Relaxed structures: HfNbN2

In HfNbN2, every Hf atom was replaced by Ti or Zr. Each began in the structure of HfNbN2, and the atoms and the lattice relaxed within its symmetry.

TiNbN2 (P4/mmm), held on the lattice of HfNbN2, relaxed in PBEsol (Quantum ESPRESSO):
{"group": "P4/mmm", "cell": {"a": 3.137, "c": 4.443}, "sites": [["N", "1b", 0, 0, 0.5], ["N", "1c", 0.5, 0.5, 0], ["Nb", "1d", 0.5, 0.5, 0.5], ["Ti", "1a", 0, 0, 0]]}
